Relaxed structures: Ti2Ga

In Ti2Ga, every Ti atom was replaced by Li or Mo. Each began in the structure of Ti2Ga, and the atoms and the lattice relaxed within its symmetry.

Ti2Ga (P63/mmc), relaxed in PBE (VASP):
{"group": "P6_3/mmc", "cell": {"a": 4.531, "c": 5.471}, "sites": [["Ga", "2c", "1/3", "2/3", 0.25], ["Ti", "2a", 0, 0, 0], ["Ti", "2d", "1/3", "2/3", 0.75]]}

Ti2Ga (P63/mmc), relaxed in revPBE (GPAW):
{"group": "P6_3/mmc", "cell": {"a": 4.559, "c": 5.513}, "sites": [["Ga", "2c", "1/3", "2/3", 0.25], ["Ti", "2a", 0, 0, 0], ["Ti", "2d", "1/3", "2/3", 0.75]]}

Li2Ga (P63/mmc), unstable to distortion according to a learned potential, relaxed in PBE (VASP) (doubtful):
{"group": "P6_3/mmc", "cell": {"a": 4.536, "c": 5.433}, "sites": [["Ga", "2c", "1/3", "2/3", 0.25], ["Li", "2a", 0, 0, 0], ["Li", "2d", "1/3", "2/3", 0.75]]}

Li2Ga (P63/mmc), unstable to distortion according to a learned potential, relaxed in revPBE (GPAW):
{"group": "P6_3/mmc", "cell": {"a": 4.616, "c": 5.531}, "sites": [["Ga", "2c", "1/3", "2/3", 0.25], ["Li", "2a", 0, 0, 0], ["Li", "2d", "1/3", "2/3", 0.75]]}

Li2Ga (P63/mmc), unstable to distortion according to a learned potential, relaxed in r2SCAN (GPAW):
{"group": "P6_3/mmc", "cell": {"a": 4.537, "c": 5.423}, "sites": [["Ga", "2c", "1/3", "2/3", 0.25], ["Li", "2a", 0, 0, 0], ["Li", "2d", "1/3", "2/3", 0.75]]}

Mo2Ga (P63/mmc), unstable to distortion according to a learned potential, relaxed in revPBE (GPAW):
{"group": "P6_3/mmc", "cell": {"a": 4.519, "c": 5.289}, "sites": [["Ga", "2c", "1/3", "2/3", 0.25], ["Mo", "2a", 0, 0, 0], ["Mo", "2d", "1/3", "2/3", 0.75]]}

Mo2Ga (P63/mmc), unstable to distortion according to a learned potential, relaxed in r2SCAN (GPAW):
{"group": "P6_3/mmc", "cell": {"a": 4.48, "c": 5.245}, "sites": [["Ga", "2c", "1/3", "2/3", 0.25], ["Mo", "2a", 0, 0, 0], ["Mo", "2d", "1/3", "2/3", 0.75]]}

Li2Ga (P63/mmc), held on the lattice of Ti2Ga, relaxed in PBE (VASP):
{"group": "P6_3/mmc", "cell": {"a": 4.531, "c": 5.471}, "sites": [["Ga", "2c", "1/3", "2/3", 0.25], ["Li", "2a", 0, 0, 0], ["Li", "2d", "1/3", "2/3", 0.75]]}

Li2Ga (P63/mmc), held on the lattice of Ti2Ga, relaxed in revPBE (GPAW):
{"group": "P6_3/mmc", "cell": {"a": 4.559, "c": 5.513}, "sites": [["Ga", "2c", "1/3", "2/3", 0.25], ["Li", "2a", 0, 0, 0], ["Li", "2d", "1/3", "2/3", 0.75]]}

Li2Ga (P63/mmc), held on the lattice of Ti2Ga, relaxed in r2SCAN (GPAW):
{"group": "P6_3/mmc", "cell": {"a": 4.506, "c": 5.454}, "sites": [["Ga", "2c", "1/3", "2/3", 0.25], ["Li", "2a", 0, 0, 0], ["Li", "2d", "1/3", "2/3", 0.75]]}
